Relaxed structures: CuGaSSe

In strained CuGaSSe, one S atom in 8 was replaced by Cl, Br or I. All runs used one cell of 32 atoms, in which the atoms and the lattice normal to the strained plane relaxed.

CuGaSSe (Cc), under +0.75% of biaxial strain in the (001) plane ({001} on the underlying tetragonal axes), relaxed in PBE:
{"group": "Cc", "cell": {"a": 7.865, "b": 7.868, "c": 6.674, "beta": 125.71}, "sites": [["Cu", "4a", 0.3867, 0.3591, 0.5007], ["Ga", "4a", 0.3662, 0.1196, 0.9996], ["S", "4a", 0.2465, 0.1244, 0.2494], ["Se", "4a", 0.2507, 0.3794, 0.7503]]}

Cl substituting for S in CuGaSSe (Cc), under +0.75% of biaxial strain in the (001) plane ({001} on the underlying tetragonal axes), 1 in 8, relaxed in PBE:
32
Lattice="-5.5643 5.5624 -0.0179 -2.756 -8.3388 5.5761 2.8008 8.3484 5.5075" pbc="T T T"
S -1.407 0.02 1.401
Se -4.267 2.808 1.418
Cu 0.016 1.245 2.749
Ga -2.792 4.257 2.736
Ga -2.736 -1.349 2.768
Cu -5.187 1.523 3.177
Se -1.402 2.756 4.103
S -4.189 5.559 4.115
S 1.433 5.662 4.062
Se -1.331 8.356 4.08
Se -1.409 -2.848 4.223
S -4.107 -0.089 4.223
Ga 0.002 4.341 5.315
Cu -2.681 6.778 5.269
Cu -2.92 1.411 5.528
Ga -5.5 4.19 5.543
Cu -2.947 12.564 5.509
Cu -2.958 -4.184 5.618
Ga -5.465 -1.443 5.606
Ga 0.048 9.779 5.552
Cl -4.157 8.528 6.586
Se -6.961 0.003 6.933
Se -1.386 0.056 6.893
S -4.143 2.802 6.899
Se -1.417 5.546 6.912
S -4.122 -2.762 7.003
Cu -2.695 -1.463 8.255
Ga -5.519 1.48 8.282
Cu -2.742 3.962 8.302
Ga 0.084 1.441 8.448
S -1.412 2.815 9.774
Se -4.042 5.411 9.769

Br substituting for S in CuGaSSe (Cc), under +0.75% of biaxial strain in the (001) plane ({001} on the underlying tetragonal axes), 1 in 8, relaxed in PBE:
32
Lattice="-5.5643 5.5624 -0.0189 -2.756 -8.3398 5.5959 2.8007 8.3475 5.5239" pbc="T T T"
S -1.394 0.017 1.394
Se -4.261 2.805 1.389
Cu 0.019 1.251 2.748
Ga -2.787 4.245 2.727
Ga -2.744 -1.319 2.786
Cu -5.244 1.488 3.111
S 1.459 5.685 4.047
Se -1.399 2.753 4.095
S -4.175 5.567 4.108
Se -1.347 8.353 4.085
Se -1.393 -2.815 4.232
S -4.095 -0.04 4.245
Ga 0 4.368 5.334
Cu -2.686 6.778 5.304
Cu -2.899 1.455 5.535
Ga -5.464 4.197 5.549
Cu -2.942 12.562 5.513
Cu -2.931 -4.175 5.614
Ga -5.458 -1.398 5.611
Ga 0.052 9.756 5.561
Se -1.404 0.043 6.905
S -4.117 2.819 6.917
Br -4.174 8.371 6.892
S -4.133 -2.766 6.99
Se -6.96 0.015 6.955
Se -1.425 5.576 6.959
Cu -2.719 -1.486 8.277
Ga -5.512 1.502 8.293
Cu -2.713 3.978 8.321
Ga -0.032 1.304 8.541
S -1.389 2.801 9.785
Se -4.045 5.431 9.791

I substituting for S in CuGaSSe (Cc), under +0.75% of biaxial strain in the (001) plane ({001} on the underlying tetragonal axes), 1 in 8, relaxed in PBE:
32
Lattice="-5.5643 5.5624 -0.0078 -2.7488 -8.3214 5.6052 2.808 8.3658 5.5954" pbc="T T T"
S -1.373 0.029 1.406
Se -4.237 2.819 1.399
Ga -2.778 4.259 2.74
Ga -2.724 -1.303 2.808
Cu 0.036 1.259 2.76
Cu -5.268 1.474 3.1
Se -1.397 2.758 4.119
S -4.153 5.577 4.131
S 1.456 5.688 4.124
Se -1.312 8.358 4.139
Se -1.369 -2.791 4.262
S -4.068 -0.005 4.277
Ga -0.093 4.444 5.331
Cu -2.667 6.774 5.345
Cu -2.908 -4.156 5.63
Ga -5.446 -1.36 5.641
Cu -2.896 1.48 5.592
Ga -5.436 4.211 5.594
Ga 0.063 9.766 5.64
Cu -2.937 12.578 5.59
Se -1.404 0.047 6.948
S -4.111 -2.747 7.016
Se -6.951 0.044 6.996
S -4.098 2.846 6.981
Se -1.413 5.597 7.041
I -4.101 8.402 6.987
Cu -2.711 -1.485 8.329
Ga -5.497 1.517 8.36
Cu -2.726 4.012 8.398
Ga -0.135 1.271 8.664
S -1.386 2.857 9.874
Se -4.041 5.49 9.863
